Relaxed structures: Sc2InSe

A uniaxial stress strained Sc2InSe along [11-20]. Positive strain is tensile. Indices refer to the conventional cell of the ordered crystal (R-3m). The atoms and the rest of the lattice relaxed, so that the only stress is the imposed one.

Sc2InSe (R-3m), relaxed in r2SCAN (VASP):
{"group": "R-3m", "cell": {"a": 3.693, "c": 22.844}, "sites": [["In", "3a", 0, 0, 0], ["Sc", "6c", 0, 0, 0.2389], ["Se", "3b", 0, 0, 0.5]]}

Sc2InSe (R-3m), relaxed in PBEsol (VASP):
{"group": "R-3m", "cell": {"a": 3.63, "c": 22.827}, "sites": [["In", "3a", 0, 0, 0], ["Sc", "6c", 0, 0, 0.2377], ["Se", "3b", 0, 0, 0.5]]}

Sc2InSe (R-3m), -3% uniaxial strain along [11-20], relaxed in r2SCAN (VASP):
{"group": "C2/m", "cell": {"a": 6.439, "b": 3.582, "c": 7.962, "beta": 104.63}, "sites": [["In", "2a", 0, 0, 0], ["Sc", "4i", 0.2379, 0, 0.7164], ["Se", "2d", 0, 0.5, 0.5]]}

Sc2InSe (R-3m), -3% uniaxial strain along [11-20], relaxed in PBEsol (VASP):
{"group": "C2/m", "cell": {"a": 6.338, "b": 3.521, "c": 7.937, "beta": 104.32}, "sites": [["In", "2a", 0, 0, 0], ["Sc", "4i", 0.2371, 0, 0.7131], ["Se", "2d", 0, 0.5, 0.5]]}

Sc2InSe (R-3m), -1.5% uniaxial strain along [11-20], relaxed in r2SCAN (VASP):
{"group": "C2/m", "cell": {"a": 6.418, "b": 3.637, "c": 7.935, "beta": 105.13}, "sites": [["In", "2a", 0, 0, 0], ["Sc", "4i", 0.2384, 0, 0.7166], ["Se", "2d", 0, 0.5, 0.5]]}

Sc2InSe (R-3m), -1.5% uniaxial strain along [11-20], relaxed in PBEsol (VASP):
{"group": "C2/m", "cell": {"a": 6.313, "b": 3.576, "c": 7.915, "beta": 104.85}, "sites": [["In", "2a", 0, 0, 0], ["Sc", "4i", 0.2373, 0, 0.713], ["Se", "2d", 0, 0.5, 0.5]]}

Sc2InSe (R-3m), +1.5% uniaxial strain along [11-20], relaxed in r2SCAN (VASP):
{"group": "C2/m", "cell": {"a": 6.375, "b": 3.748, "c": 7.879, "beta": 106.15}, "sites": [["In", "2a", 0, 0, 0], ["Sc", "4i", 0.2397, 0, 0.7171], ["Se", "2d", 0, 0.5, 0.5]]}

Sc2InSe (R-3m), +1.5% uniaxial strain along [11-20], relaxed in PBEsol (VASP):
{"group": "C2/m", "cell": {"a": 6.261, "b": 3.685, "c": 7.87, "beta": 105.96}, "sites": [["In", "2a", 0, 0, 0], ["Sc", "4i", 0.2382, 0, 0.713], ["Se", "2d", 0, 0.5, 0.5]]}

Sc2InSe (R-3m), +3% uniaxial strain along [11-20], relaxed in r2SCAN (VASP):
{"group": "C2/m", "cell": {"a": 6.355, "b": 3.804, "c": 7.847, "beta": 106.65}, "sites": [["In", "2a", 0, 0, 0], ["Sc", "4i", 0.2405, 0, 0.7175], ["Se", "2d", 0, 0.5, 0.5]]}

Sc2InSe (R-3m), +3% uniaxial strain along [11-20], relaxed in PBEsol (VASP):
{"group": "C2/m", "cell": {"a": 6.234, "b": 3.739, "c": 7.847, "beta": 106.53}, "sites": [["In", "2a", 0, 0, 0], ["Sc", "4i", 0.239, 0, 0.7132], ["Se", "2d", 0, 0.5, 0.5]]}

Sc2InSe (R-3m), +3% uniaxial strain along [11-20], other dimensions held, relaxed in r2SCAN (VASP):
{"group": "C2/m", "cell": {"a": 6.396, "b": 3.804, "c": 7.908, "beta": 105.64}, "sites": [["In", "2a", 0, 0, 0], ["Sc", "4i", 0.2389, 0, 0.7167], ["Se", "2d", 0, 0.5, 0.5]]}

Sc2InSe (R-3m), +3% uniaxial strain along [11-20], other dimensions held, relaxed in PBEsol (VASP):
{"group": "C2/m", "cell": {"a": 6.288, "b": 3.739, "c": 7.892, "beta": 105.4}, "sites": [["In", "2a", 0, 0, 0], ["Sc", "4i", 0.2367, 0, 0.7121], ["Se", "2d", 0, 0.5, 0.5]]}
